Relaxed structures: Rh

Hydrostatic pressure was applied to Rh. The atoms and the lattice relaxed at each pressure.

Rh (P63/mmc), relaxed in rSCAN (GPAW):
{"group": "P6_3/mmc", "cell": {"a": 2.712, "c": 4.369}, "sites": [["Rh", "2c", "1/3", "2/3", 0.25]]}

Rh (P63/mmc), at 1.5 GPa, relaxed in r2SCAN (VASP):
{"group": "P6_3/mmc", "cell": {"a": 2.702, "c": 4.347}, "sites": [["Rh", "2c", "1/3", "2/3", 0.25]]}

Rh (P63/mmc), at 1.5 GPa, relaxed in PBEsol (VASP):
{"group": "P6_3/mmc", "cell": {"a": 2.683, "c": 4.322}, "sites": [["Rh", "2c", "1/3", "2/3", 0.25]]}

Rh (P63/mmc), at 1.5 GPa, relaxed in rSCAN (GPAW):
{"group": "P6_3/mmc", "cell": {"a": 2.707, "c": 4.362}, "sites": [["Rh", "2c", "1/3", "2/3", 0.25]]}

Rh (P63/mmc), at 3 GPa, relaxed in r2SCAN (VASP):
{"group": "P6_3/mmc", "cell": {"a": 2.697, "c": 4.34}, "sites": [["Rh", "2c", "1/3", "2/3", 0.25]]}

Rh (P63/mmc), at 3 GPa, relaxed in PBEsol (VASP):
{"group": "P6_3/mmc", "cell": {"a": 2.679, "c": 4.315}, "sites": [["Rh", "2c", "1/3", "2/3", 0.25]]}

Rh (P63/mmc), at 3 GPa, relaxed in rSCAN (GPAW):
{"group": "P6_3/mmc", "cell": {"a": 2.702, "c": 4.355}, "sites": [["Rh", "2c", "1/3", "2/3", 0.25]]}

Rh (P63/mmc), at 4.5 GPa, relaxed in r2SCAN (VASP):
{"group": "P6_3/mmc", "cell": {"a": 2.692, "c": 4.333}, "sites": [["Rh", "2c", "1/3", "2/3", 0.25]]}

Rh (P63/mmc), at 4.5 GPa, relaxed in PBEsol (VASP):
{"group": "P6_3/mmc", "cell": {"a": 2.674, "c": 4.309}, "sites": [["Rh", "2c", "1/3", "2/3", 0.25]]}

Rh (P63/mmc), at 4.5 GPa, relaxed in rSCAN (GPAW):
{"group": "P6_3/mmc", "cell": {"a": 2.697, "c": 4.348}, "sites": [["Rh", "2c", "1/3", "2/3", 0.25]]}

Rh (P63/mmc), at 6 GPa, relaxed in r2SCAN (VASP):
{"group": "P6_3/mmc", "cell": {"a": 2.688, "c": 4.327}, "sites": [["Rh", "2c", "1/3", "2/3", 0.25]]}

Rh (P63/mmc), at 6 GPa, relaxed in PBEsol (VASP):
{"group": "P6_3/mmc", "cell": {"a": 2.67, "c": 4.303}, "sites": [["Rh", "2c", "1/3", "2/3", 0.25]]}

Rh (P63/mmc), at 6 GPa, relaxed in LDA (GPAW):
{"group": "P6_3/mmc", "cell": {"a": 2.656, "c": 4.283}, "sites": [["Rh", "2c", "1/3", "2/3", 0.25]]}

Rh (P63/mmc), at 6 GPa, relaxed in rSCAN (GPAW):
{"group": "P6_3/mmc", "cell": {"a": 2.693, "c": 4.341}, "sites": [["Rh", "2c", "1/3", "2/3", 0.25]]}
